EuPd3In3 (Pmmn)

The starting structure is that of SrAu3In3 (Pmmn), with Sr replaced by Eu, and Au replaced by Pd.

VASP relaxed the atoms and the lattice in PBE+U, with PBE PAW potentials (Pd, In_d, Eu), a 520 eV cutoff, Gaussian smearing of 0.1 eV, U = 6 eV on Eu f and 6×4×3 k-points along the computed cell's own vectors. The spins are collinear and spin–orbit coupling is left out, so no moment has an orbital part. An atom's moment is the part within a sphere round it, so the atoms' moments needn't add up to the cell's. In a test, a search of spin orders like the one below ended with antiparallel spins for three in four known antiferromagnets, and with parallel ones for seven in eight ferromagnets.

Computing times, on virtual CPUs of a shared Intel Xeon server
Method | k-points | Work | Runs | Total CPU time
PBE+U (VASP) | 6×4×3 | 1 cell of 14 atoms, relaxed | 10 | 91 h
A total includes any relaxation, mostly from another method's geometry, and further runs for band edges, spin states, other properties or references, whose cells and meshes can differ.

The PBE+U formation energy is against the pure elements, each relaxed by the same method, and has no fitted corrections. In a test on known compounds, such values lay typically 0.05 eV per atom from measured enthalpies, and over 0.18 in one case of ten. It doesn't show whether the crystal is stable against other compounds.

The crystal is orthorhombic, Pmmn (No. 59, origin choice 1), with a = 4.562 Å, b = 7.639 Å, c = 8.929 Å. These and the sites are of the conventional cell, and the computed one has 14 atoms.

Element | Site | Position | Spin moment in PBE+U (μB)
Pd | 4e | 0, 0.2902, 0.5822 | −0.01
Pd | 2a | 0, 0, 0.0510 | 0.00
In | 4e | 0, 0.3011, 0.8842 | 0.00
In | 2a | 0, 0, 0.3781 | 0.00
Eu | 2b | 0, 1/2, 0.2768 | 6.74

Property | Method and value
Net spin moment of the 14-atom cell | PBE+U gives 14.27 μB
Formation energy | PBE+U gives −0.563 eV/atom
Volume | PBE+U gives 22.23 Å³ per atom

In PBE+U the state given has parallel spins, and no gap or one of under 0.1 eV. Its spins started with sizes of 7 μB on Eu. The crystal was first relaxed from a start with parallel spins, and two other patterns of signs were then tried at that geometry. The first state is the one given. The nearest other had antiparallel spins that cancel, and lay within 1 meV per atom of Eu of it, above or below. So small a difference leaves the true order open. The relaxation kept the symmetry of the atoms and their starting spins. Any distortions of under 0.02 Å were then averaged out.